Relaxed structures: CdZn3S2Se2

The amount of Al in CdZn3S2Se2 was varied, by putting it in place of one Zn atom (next to 4 S) in cells of 32 and 16 atoms. In each cell the atoms and the lattice relaxed.

CdZn3S2Se2 (P3m1), relaxed in LDA (GPAW):
{"group": "P3m1", "cell": {"a": 3.889, "c": 12.941}, "sites": [["Cd", "1a", 0, 0, 0.5156], ["S", "1a", 0, 0, 0.7062], ["S", "1c", "2/3", "1/3", 0.9375], ["Se", "1a", 0, 0, 0.1761], ["Se", "1b", "1/3", "2/3", 0.4249], ["Zn", "1a", 0, 0, 0.9901], ["Zn", "1b", "1/3", "2/3", 0.24], ["Zn", "1c", "2/3", "1/3", 0.7597]]}

CdZn3S2Se2 (P3m1), relaxed in r2SCAN (VASP):
{"group": "P3m1", "cell": {"a": 3.969, "c": 13.198}, "sites": [["Cd", "1a", 0, 0, 0.5147], ["S", "1a", 0, 0, 0.7063], ["S", "1c", "2/3", "1/3", 0.9376], ["Se", "1a", 0, 0, 0.1761], ["Se", "1b", "1/3", "2/3", 0.4244], ["Zn", "1a", 0, 0, 0.9906], ["Zn", "1b", "1/3", "2/3", 0.2397], ["Zn", "1c", "2/3", "1/3", 0.7605]]}

CdZn3S2Se2 (P3m1), relaxed in r2SCAN+D3(BJ) (GPAW):
{"group": "P3m1", "cell": {"a": 3.938, "c": 13.118}, "sites": [["Cd", "1a", 0, 0, 0.5152], ["S", "1a", 0, 0, 0.7065], ["S", "1c", "2/3", "1/3", 0.9377], ["Se", "1a", 0, 0, 0.176], ["Se", "1b", "1/3", "2/3", 0.4241], ["Zn", "1a", 0, 0, 0.9905], ["Zn", "1b", "1/3", "2/3", 0.2396], ["Zn", "1c", "2/3", "1/3", 0.7605]]}

CdZn3S2Se2 (P3m1), relaxed in revPBE (SIESTA):
{"group": "P3m1", "cell": {"a": 4.098, "c": 13.54}, "sites": [["Cd", "1a", 0, 0, 0.5145], ["S", "1a", 0, 0, 0.7055], ["S", "1c", "2/3", "1/3", 0.9369], ["Se", "1a", 0, 0, 0.1763], ["Se", "1b", "1/3", "2/3", 0.4276], ["Zn", "1a", 0, 0, 0.9887], ["Zn", "1b", "1/3", "2/3", 0.2409], ["Zn", "1c", "2/3", "1/3", 0.7595]]}

Al substituting for Zn (next to 4 S) in CdZn3S2Se2 (P3m1), 8.33% Al, relaxed in PBE (VASP):
{"group": "P3m1", "cell": {"a": 8.087, "c": 13.359}, "sites": [["Al", "1a", 0, 0, 0.7603], ["Cd", "1c", "2/3", "1/3", 0.512], ["Cd", "3d", 0.1651, 0.3301, 0.5128], ["S", "1a", 0, 0, 0.9334], ["S", "1c", "2/3", "1/3", 0.7044], ["S", "3d", 0.1612, 0.3224, 0.7083], ["S", "3d", 0.5005, 0.0009, 0.9383], ["Se", "1b", "1/3", "2/3", 0.4282], ["Se", "1c", "2/3", "1/3", 0.1772], ["Se", "3d", 0.1666, 0.3333, 0.1758], ["Se", "3d", 0.3337, 0.1669, 0.4245], ["Zn", "1b", "1/3", "2/3", 0.2408], ["Zn", "1c", "2/3", "1/3", 0.9919], ["Zn", "3d", 0.1695, 0.3389, 0.99], ["Zn", "3d", 0.333, 0.1665, 0.2388], ["Zn", "3d", 0.504, 0.008, 0.7621]]}

Al substituting for Zn (next to 4 S) in CdZn3S2Se2 (P3m1), 8.33% Al, relaxed in revPBE (SIESTA):
{"group": "P3m1", "cell": {"a": 8.249, "c": 13.571}, "sites": [["Al", "1a", 0, 0, 0.7597], ["Cd", "1c", "2/3", "1/3", 0.5114], ["Cd", "3d", 0.1649, 0.3297, 0.513], ["S", "1a", 0, 0, 0.932], ["S", "1c", "2/3", "1/3", 0.7035], ["S", "3d", 0.1602, 0.3204, 0.7082], ["S", "3d", 0.5006, 0.0012, 0.9377], ["Se", "1b", "1/3", "2/3", 0.431], ["Se", "1c", "2/3", "1/3", 0.1778], ["Se", "3d", 0.1667, 0.3334, 0.1756], ["Se", "3d", 0.3334, 0.1667, 0.4266], ["Zn", "1b", "1/3", "2/3", 0.2417], ["Zn", "1c", "2/3", "1/3", 0.9917], ["Zn", "3d", 0.1696, 0.3391, 0.9885], ["Zn", "3d", 0.3324, 0.1662, 0.2392], ["Zn", "3d", 0.5042, 0.0084, 0.7615]]}

Al substituting for Zn (next to 4 S) in CdZn3S2Se2 (P3m1), 16.7% Al, relaxed in PBE (VASP):
16
Lattice="2.0326 -3.5205 0 2.0326 3.5205 0 0 0 26.4318" pbc="T T T"
Se 0 0 2.358
Zn 2.033 1.174 3.159
Se 2.033 1.174 5.672
Cd 0 0 6.795
S 0 0 9.439
Al 2.033 -1.174 10.032
S 2.033 -1.174 12.342
Zn 0 0 13.062
Se 0 0 15.521
Zn 2.033 1.174 16.372
Se 2.033 1.174 18.83
Cd 0 0 19.999
S 0 0 22.549
Zn 2.033 -1.174 23.245
S 2.033 -1.174 25.621
Zn 0 0 26.283

Al substituting for Zn (next to 4 S) in CdZn3S2Se2 (P3m1), 16.7% Al, relaxed in LDA (GPAW):
16
Lattice="1.9702 -3.4124 0 1.9702 3.4124 0 0 0 25.6161" pbc="T T T"
Se 0 0 2.281
Zn 1.97 1.137 3.062
Se 1.97 1.137 5.484
Cd 0 0 6.593
S 0 0 9.119
Al 1.97 -1.137 9.692
S 1.97 -1.137 11.978
Zn 0 0 12.658
Se 0 0 15.054
Zn 1.97 1.137 15.869
Se 1.97 1.137 18.254
Cd 0 0 19.396
S 0 0 21.861
Zn 1.97 -1.137 22.529
S 1.97 -1.137 24.837
Zn 0 0 25.471

Al substituting for Zn (next to 4 S) in CdZn3S2Se2 (P3m1), 16.7% Al, relaxed in r2SCAN+D3(BJ) (GPAW):
16
Lattice="1.993 -3.452 0 1.993 3.452 0 0 0 25.945" pbc="T T T"
Se 0 0 2.319
Zn 1.993 1.151 3.115
Se 1.993 1.151 5.558
Cd 0 0 6.698
S 0 0 9.265
Al 1.993 -1.151 9.813
S 1.993 -1.151 12.109
Zn 0 0 12.806
Se 0 0 15.229
Zn 1.993 1.151 16.055
Se 1.993 1.151 18.467
Cd 0 0 19.637
S 0 0 22.143
Zn 1.993 -1.151 22.827
S 1.993 -1.151 25.158
Zn 0 0 25.816

Al substituting for Zn (next to 4 S) in CdZn3S2Se2 (P3m1), 16.7% Al, relaxed in revPBE (SIESTA):
16
Lattice="2.0748 -3.5937 0 2.0748 3.5937 0 0 0 26.7744" pbc="T T T"
Se 0 0 2.407
Zn 2.075 1.198 3.23
Se 2.075 1.198 5.8
Cd 0 0 6.91
S 0 0 9.581
Al 2.075 -1.198 10.12
S 2.075 -1.198 12.472
Zn 0 0 13.185
Se 0 0 15.704
Zn 2.075 1.198 16.579
Se 2.075 1.198 19.095
Cd 0 0 20.249
S 0 0 22.833
Zn 2.075 -1.198 23.541
S 2.075 -1.198 25.953
Zn 0 0 26.617
